Relaxed structures: SnGeSi4

One point defect at a time was put into SnGeSi4: Si vacancy (site 7 of 8); Ge vacancy (next to 1 Ge and 3 Si); Si-on-Sn antisite (next to 3 Ge and 1 Si). The perfect cell has 36 atoms. Its lattice was held, and the atoms relaxed.

A neutral Si vacancy (site 7 of 8) in SnGeSi4 (P3m1), 36-atom cell, relaxed in r2SCAN:
35
Lattice="0 -6.9282 0 -6 -3.4641 0 0 0 -19.7154" pbc="T T T"
Si -1.919 -5.894 -18.269
Si -0.081 -2.43 -18.269
Sn -4 -7.514 -17.773
Sn -5.649 -3.493 -17.325
Sn -2.351 -3.493 -17.325
Si -4 -7.142 -14.949
Si -5.992 -3.618 -14.738
Si -2.008 -3.618 -14.738
Ge -5.976 -8.226 -14.017
Ge -4 -4.816 -14.026
Ge -2.023 -1.298 -14.017
Ge -5.994 -8.126 -11.555
Ge -4 -4.707 -11.558
Ge -2.006 -1.197 -11.555
Sn -4 -2.368 -10.469
Sn -1.991 -5.817 -10.444
Sn -0.009 -2.353 -10.444
Si -4 -9.189 -7.842
Si -1.994 -5.726 -7.831
Si -0.005 -2.261 -7.831
Si -5.993 -10.339 -7.091
Si -4 -6.862 -7.092
Si -2.007 -3.41 -7.091
Si -5.993 -10.288 -4.717
Si -4 -6.804 -4.71
Si -2.007 -3.36 -4.717
Si -5.995 -7.971 -3.998
Si -2.004 -7.971 -3.998
Si -4 -4.48 -3.906
Si -5.984 -7.907 -1.639
Si -2.016 -7.907 -1.639
Si -4 -4.397 -1.488
Si -1.967 -5.613 -0.887
Si -0.033 -2.149 -0.887
Si -4 -8.938 -0.736

A neutral Si vacancy (site 7 of 8) in SnGeSi4 (P3m1), 36-atom cell, relaxed in PBEsol:
35
Lattice="0 -6.9069 0 -5.9815 -3.4534 0 0 0 -19.6793" pbc="T T T"
Si -1.92 -5.872 -18.23
Si -0.074 -2.419 -18.23
Sn -3.988 -7.505 -17.738
Sn -5.61 -3.451 -17.334
Sn -2.365 -3.451 -17.334
Si -3.988 -7.098 -14.954
Si -5.973 -3.594 -14.746
Si -2.002 -3.594 -14.746
Ge -5.955 -8.187 -14.018
Ge -3.988 -4.79 -14.026
Ge -2.02 -1.28 -14.018
Ge -5.976 -8.089 -11.553
Ge -3.988 -4.684 -11.555
Ge -2 -1.183 -11.553
Sn -1.983 -5.79 -10.409
Sn -3.988 -2.353 -10.435
Sn -0.01 -2.336 -10.409
Si -3.988 -9.161 -7.812
Si -1.988 -5.71 -7.801
Si -0.006 -2.256 -7.801
Si -5.974 -10.31 -7.064
Si -3.988 -6.844 -7.065
Si -2.001 -3.403 -7.064
Si -5.975 -10.269 -4.692
Si -3.988 -6.792 -4.687
Si -2.001 -3.362 -4.692
Si -5.975 -7.96 -3.978
Si -2 -7.96 -3.978
Si -3.988 -4.479 -3.887
Si -5.958 -7.903 -1.619
Si -2.017 -7.903 -1.619
Si -3.988 -4.396 -1.477
Si -1.965 -5.608 -0.885
Si -0.029 -2.155 -0.885
Si -3.988 -8.946 -0.696

A neutral Ge vacancy (next to 1 Ge and 3 Si) in SnGeSi4 (P3m1), 36-atom cell, relaxed in r2SCAN:
{"group": "P31m", "cell": {"a": 6.928, "c": 19.715}, "sites": [["Ge", "1a", 0, 0, 0.3042], ["Ge", "2b", "1/3", "2/3", 0.2939], ["Ge", "2b", "1/3", "2/3", 0.4191], ["Si", "1a", 0, 0, 0.7943], ["Si", "1a", 0, 0, 0.9148], ["Si", "2b", "1/3", "2/3", 0.7953], ["Si", "2b", "1/3", "2/3", 0.9155], ["Si", "3c", 0, 0.3273, 0.2573], ["Si", "3c", 0, 0.3337, 0.6368], ["Si", "3c", 0, 0.3347, 0.7573], ["Si", "3c", 0, 0.6668, 0.953], ["Si", "3c", 0, 0.667, 0.0723], ["Si", "3c", 0, 0.6693, 0.5995], ["Sn", "3c", 0, 0.3331, 0.1249], ["Sn", "3c", 0, 0.7278, 0.4656]]}

A neutral Ge vacancy (next to 1 Ge and 3 Si) in SnGeSi4 (P3m1), 36-atom cell, relaxed in PBEsol:
{"group": "P31m", "cell": {"a": 6.907, "c": 19.679}, "sites": [["Ge", "1a", 0, 0, 0.3101], ["Ge", "2b", "1/3", "2/3", 0.2938], ["Ge", "2b", "1/3", "2/3", 0.4191], ["Si", "1a", 0, 0, 0.7936], ["Si", "1a", 0, 0, 0.9144], ["Si", "2b", "1/3", "2/3", 0.7947], ["Si", "2b", "1/3", "2/3", 0.9151], ["Si", "3c", 0, 0.3242, 0.2584], ["Si", "3c", 0, 0.3336, 0.6362], ["Si", "3c", 0, 0.3348, 0.7568], ["Si", "3c", 0, 0.6666, 0.0721], ["Si", "3c", 0, 0.6668, 0.9526], ["Si", "3c", 0, 0.6692, 0.5988], ["Sn", "3c", 0, 0.3325, 0.126], ["Sn", "3c", 0, 0.7309, 0.4649]]}

A neutral Si-on-Sn antisite (next to 3 Ge and 1 Si) in SnGeSi4 (P3m1), 36-atom cell, relaxed in r2SCAN:
{"group": "P31m", "cell": {"a": 6.928, "c": 19.715}, "sites": [["Ge", "3c", 0, 0.312, 0.4178], ["Ge", "3c", 0, 0.3299, 0.2927], ["Si", "1a", 0, 0, 0.0693], ["Si", "1a", 0, 0, 0.4654], ["Si", "1a", 0, 0, 0.5889], ["Si", "1a", 0, 0, 0.9495], ["Si", "2b", "1/3", "2/3", 0.0686], ["Si", "2b", "1/3", "2/3", 0.5975], ["Si", "2b", "1/3", "2/3", 0.9493], ["Si", "3c", 0, 0.3337, 0.9114], ["Si", "3c", 0, 0.3342, 0.7909], ["Si", "3c", 0, 0.665, 0.2528], ["Si", "3c", 0, 0.6689, 0.7529], ["Si", "3c", 0, 0.6692, 0.6324], ["Sn", "2b", "1/3", "2/3", 0.4663], ["Sn", "3c", 0, 0.6655, 0.1203]]}

A neutral Si-on-Sn antisite (next to 3 Ge and 1 Si) in SnGeSi4 (P3m1), 36-atom cell, relaxed in PBEsol:
{"group": "P31m", "cell": {"a": 6.907, "c": 19.679}, "sites": [["Ge", "3c", 0, 0.3118, 0.4179], ["Ge", "3c", 0, 0.3299, 0.2927], ["Si", "1a", 0, 0, 0.0688], ["Si", "1a", 0, 0, 0.4662], ["Si", "1a", 0, 0, 0.5894], ["Si", "1a", 0, 0, 0.9488], ["Si", "2b", "1/3", "2/3", 0.068], ["Si", "2b", "1/3", "2/3", 0.5981], ["Si", "2b", "1/3", "2/3", 0.9486], ["Si", "3c", 0, 0.3337, 0.9111], ["Si", "3c", 0, 0.3344, 0.7907], ["Si", "3c", 0, 0.6649, 0.2527], ["Si", "3c", 0, 0.669, 0.753], ["Si", "3c", 0, 0.6695, 0.6326], ["Sn", "2b", "1/3", "2/3", 0.467], ["Sn", "3c", 0, 0.6654, 0.1204]]}
